Relaxed structures: TiMo2SiC4

One point defect at a time was put into TiMo2SiC4: C vacancy (site 6 of 8); Mo vacancy (site 3 of 4). The perfect cell has 48 atoms. Its lattice was held, and the atoms relaxed.

TiMo2SiC4 (P3m1), relaxed in r2SCAN:
{"group": "P3m1", "cell": {"a": 3.197, "c": 22.136}, "sites": [["C", "1a", 0, 0, 0.132], ["C", "1a", 0, 0, 0.6302], ["C", "1b", "1/3", "2/3", 0.3713], ["C", "1b", "1/3", "2/3", 0.8723], ["C", "1c", "2/3", "1/3", 0.2442], ["C", "1c", "2/3", "1/3", 0.4992], ["C", "1c", "2/3", "1/3", 0.7429], ["C", "1c", "2/3", "1/3", 0.9977], ["Mo", "1a", 0, 0, 0.0351], ["Mo", "1a", 0, 0, 0.5351], ["Mo", "1b", "1/3", "2/3", 0.2838], ["Mo", "1c", "2/3", "1/3", 0.9067], ["Si", "1c", "2/3", "1/3", 0.1565], ["Si", "1c", "2/3", "1/3", 0.6577], ["Ti", "1b", "1/3", "2/3", 0.7789], ["Ti", "1c", "2/3", "1/3", 0.4046]]}

TiMo2SiC4 (P3m1), relaxed in PBEsol:
{"group": "P3m1", "cell": {"a": 3.176, "c": 22.087}, "sites": [["C", "1a", 0, 0, 0.1314], ["C", "1a", 0, 0, 0.6298], ["C", "1b", "1/3", "2/3", 0.3716], ["C", "1b", "1/3", "2/3", 0.8721], ["C", "1c", "2/3", "1/3", 0.244], ["C", "1c", "2/3", "1/3", 0.4991], ["C", "1c", "2/3", "1/3", 0.7429], ["C", "1c", "2/3", "1/3", 0.9975], ["Mo", "1a", 0, 0, 0.0354], ["Mo", "1a", 0, 0, 0.5353], ["Mo", "1b", "1/3", "2/3", 0.2843], ["Mo", "1c", "2/3", "1/3", 0.9067], ["Si", "1c", "2/3", "1/3", 0.1562], ["Si", "1c", "2/3", "1/3", 0.6574], ["Ti", "1b", "1/3", "2/3", 0.7792], ["Ti", "1c", "2/3", "1/3", 0.405]]}

A neutral C vacancy (site 6 of 8) in TiMo2SiC4 (P3m1), 48-atom cell, relaxed in r2SCAN:
{"group": "P31m", "cell": {"a": 5.538, "c": 22.136}, "sites": [["C", "1a", 0, 0, 0.4967], ["C", "1a", 0, 0, 0.7448], ["C", "1a", 0, 0, 0.9888], ["C", "2b", "1/3", "2/3", 0.0013], ["C", "2b", "1/3", "2/3", 0.246], ["C", "2b", "1/3", "2/3", 0.5008], ["C", "2b", "1/3", "2/3", 0.7424], ["C", "3c", 0, 0.3321, 0.6304], ["C", "3c", 0, 0.3409, 0.1335], ["C", "3c", 0, 0.6576, 0.8724], ["C", "3c", 0, 0.6595, 0.3704], ["Mo", "1a", 0, 0, 0.9008], ["Mo", "2b", "1/3", "2/3", 0.9097], ["Mo", "3c", 0, 0.3209, 0.0361], ["Mo", "3c", 0, 0.3295, 0.5352], ["Mo", "3c", 0, 0.6823, 0.2847], ["Si", "1a", 0, 0, 0.1338], ["Si", "1a", 0, 0, 0.6586], ["Si", "2b", "1/3", "2/3", 0.16], ["Si", "2b", "1/3", "2/3", 0.6575], ["Ti", "1a", 0, 0, 0.4027], ["Ti", "2b", "1/3", "2/3", 0.4068], ["Ti", "3c", 0, 0.6633, 0.779]]}

A neutral C vacancy (site 6 of 8) in TiMo2SiC4 (P3m1), 48-atom cell, relaxed in PBEsol:
{"group": "P31m", "cell": {"a": 5.501, "c": 22.087}, "sites": [["C", "1a", 0, 0, 0.4962], ["C", "1a", 0, 0, 0.7447], ["C", "1a", 0, 0, 0.9895], ["C", "2b", "1/3", "2/3", 0.0012], ["C", "2b", "1/3", "2/3", 0.2461], ["C", "2b", "1/3", "2/3", 0.5005], ["C", "2b", "1/3", "2/3", 0.7423], ["C", "3c", 0, 0.3321, 0.6298], ["C", "3c", 0, 0.3413, 0.1331], ["C", "3c", 0, 0.6575, 0.8724], ["C", "3c", 0, 0.6599, 0.3703], ["Mo", "1a", 0, 0, 0.9012], ["Mo", "2b", "1/3", "2/3", 0.9099], ["Mo", "3c", 0, 0.3216, 0.0366], ["Mo", "3c", 0, 0.3292, 0.5352], ["Mo", "3c", 0, 0.6826, 0.2846], ["Si", "1a", 0, 0, 0.1358], ["Si", "1a", 0, 0, 0.6583], ["Si", "2b", "1/3", "2/3", 0.1599], ["Si", "2b", "1/3", "2/3", 0.6571], ["Ti", "1a", 0, 0, 0.4027], ["Ti", "2b", "1/3", "2/3", 0.4068], ["Ti", "3c", 0, 0.6634, 0.7793]]}

A neutral Mo vacancy (site 3 of 4) in TiMo2SiC4 (P3m1), 48-atom cell, relaxed in r2SCAN:
{"group": "P31m", "cell": {"a": 5.538, "c": 22.136}, "sites": [["C", "1a", 0, 0, 0.3853], ["C", "1a", 0, 0, 0.8734], ["C", "2b", "1/3", "2/3", 0.3687], ["C", "2b", "1/3", "2/3", 0.8716], ["C", "3c", 0, 0.3325, 0.7426], ["C", "3c", 0, 0.3552, 0.9978], ["C", "3c", 0, 0.3659, 0.5023], ["C", "3c", 0, 0.3725, 0.2413], ["C", "3c", 0, 0.6664, 0.6303], ["C", "3c", 0, 0.6681, 0.1302], ["Mo", "2b", "1/3", "2/3", 0.28], ["Mo", "3c", 0, 0.336, 0.9067], ["Mo", "3c", 0, 0.6919, 0.0347], ["Mo", "3c", 0, 0.7, 0.5354], ["Si", "3c", 0, 0.3337, 0.6574], ["Si", "3c", 0, 0.334, 0.1563], ["Ti", "1a", 0, 0, 0.7793], ["Ti", "2b", "1/3", "2/3", 0.7784], ["Ti", "3c", 0, 0.3347, 0.4066]]}

A neutral Mo vacancy (site 3 of 4) in TiMo2SiC4 (P3m1), 48-atom cell, relaxed in PBEsol:
{"group": "P31m", "cell": {"a": 5.501, "c": 22.087}, "sites": [["C", "1a", 0, 0, 0.3834], ["C", "1a", 0, 0, 0.8732], ["C", "2b", "1/3", "2/3", 0.3692], ["C", "2b", "1/3", "2/3", 0.8715], ["C", "3c", 0, 0.3323, 0.7424], ["C", "3c", 0, 0.3552, 0.9978], ["C", "3c", 0, 0.3669, 0.5022], ["C", "3c", 0, 0.3699, 0.2416], ["C", "3c", 0, 0.6664, 0.6297], ["C", "3c", 0, 0.6677, 0.1299], ["Mo", "2b", "1/3", "2/3", 0.2807], ["Mo", "3c", 0, 0.3358, 0.9069], ["Mo", "3c", 0, 0.6904, 0.0351], ["Mo", "3c", 0, 0.7001, 0.5353], ["Si", "3c", 0, 0.3337, 0.657], ["Si", "3c", 0, 0.3339, 0.1563], ["Ti", "1a", 0, 0, 0.7797], ["Ti", "2b", "1/3", "2/3", 0.7786], ["Ti", "3c", 0, 0.3341, 0.4071]]}
